Relaxed structures: Mo

Films of Mo with (001) faces were cut to different thicknesses. Each has the bulk's composition, and bare surfaces. The in-plane lattice was held at the bulk's, and all atoms relaxed.

The (001) surface of Mo (Im-3m), 4.7 Å film, relaxed in PBEsol (VASP):
3
Lattice="3.1317 0 0 0 3.1317 0 0 0 16.1317" pbc="T T F"
Mo 1.566 1.566 6.62
Mo 0 0 8.066
Mo 1.566 1.566 9.512

The (001) surface of Mo (Im-3m), 6.3 Å film, relaxed in PBEsol (VASP):
4
Lattice="3.1317 0 0 0 3.1317 0 0 0 17.6975" pbc="T T F"
Mo 1.566 1.566 6.662
Mo 0 0 7.999
Mo 1.566 1.566 9.698
Mo 0 0 11.035

The (001) surface of Mo (Im-3m), 7.8 Å film, relaxed in PBEsol (VASP):
5
Lattice="3.1317 0 0 0 3.1317 0 0 0 19.2633" pbc="T T F"
Mo 1.566 1.566 6.648
Mo 0 0 8.036
Mo 1.566 1.566 9.632
Mo 0 0 11.228
Mo 1.566 1.566 12.616

The (001) surface of Mo (Im-3m), 9.4 Å film, relaxed in PBEsol (VASP):
6
Lattice="3.1317 0 0 0 3.1317 0 0 0 20.8292" pbc="T T F"
Mo 1.566 1.566 6.659
Mo 0 0 8.024
Mo 1.566 1.566 9.66
Mo 0 0 11.169
Mo 1.566 1.566 12.805
Mo 0 0 14.17
